Relaxed structures: Zr2HfO6

In Zr2HfO6, every O atom was replaced by S or Se. Each began in the structure of Zr2HfO6, and the atoms and the lattice relaxed within its symmetry.

Zr2HfO6 (P-3m1), unstable to distortion according to a learned potential, relaxed in PBE (VASP):
{"group": "P-3m1", "cell": {"a": 3.608, "c": 8.839}, "sites": [["Hf", "1b", 0, 0, 0.5], ["O", "2c", 0, 0, 0.2525], ["O", "2d", "1/3", "2/3", 0.0839], ["O", "2d", "1/3", "2/3", 0.5814], ["Zr", "2d", "1/3", "2/3", 0.832]]}

Zr2HfS6 (P-3m1), unstable to distortion according to a learned potential, relaxed in PBE (VASP):
{"group": "P-3m1", "cell": {"a": 4.42, "c": 10.812}, "sites": [["Hf", "1b", 0, 0, 0.5], ["S", "2c", 0, 0, 0.2528], ["S", "2d", "1/3", "2/3", 0.0835], ["S", "2d", "1/3", "2/3", 0.5803], ["Zr", "2d", "1/3", "2/3", 0.8318]]}

Zr2HfS6 (P-3m1), unstable to distortion according to a learned potential, relaxed in r2SCAN (our DFT code):
{"group": "P-3m1", "cell": {"a": 4.425, "c": 10.758}, "sites": [["Hf", "1b", 0, 0, 0.5], ["S", "2c", 0, 0, 0.2521], ["S", "2d", "1/3", "2/3", 0.084], ["S", "2d", "1/3", "2/3", 0.58], ["Zr", "2d", "1/3", "2/3", 0.8318]]}

Zr2HfSe6 (P-3m1), unstable to distortion according to a learned potential, relaxed in PBE (VASP):
{"group": "P-3m1", "cell": {"a": 4.654, "c": 11.414}, "sites": [["Hf", "1b", 0, 0, 0.5], ["Se", "2c", 0, 0, 0.253], ["Se", "2d", "1/3", "2/3", 0.0831], ["Se", "2d", "1/3", "2/3", 0.5804], ["Zr", "2d", "1/3", "2/3", 0.8321]]}

Zr2HfSe6 (P-3m1), unstable to distortion according to a learned potential, relaxed in r2SCAN (our DFT code):
{"group": "P-3m1", "cell": {"a": 4.643, "c": 11.396}, "sites": [["Hf", "1b", 0, 0, 0.5], ["Se", "2c", 0, 0, 0.253], ["Se", "2d", "1/3", "2/3", 0.0832], ["Se", "2d", "1/3", "2/3", 0.5806], ["Zr", "2d", "1/3", "2/3", 0.832]]}
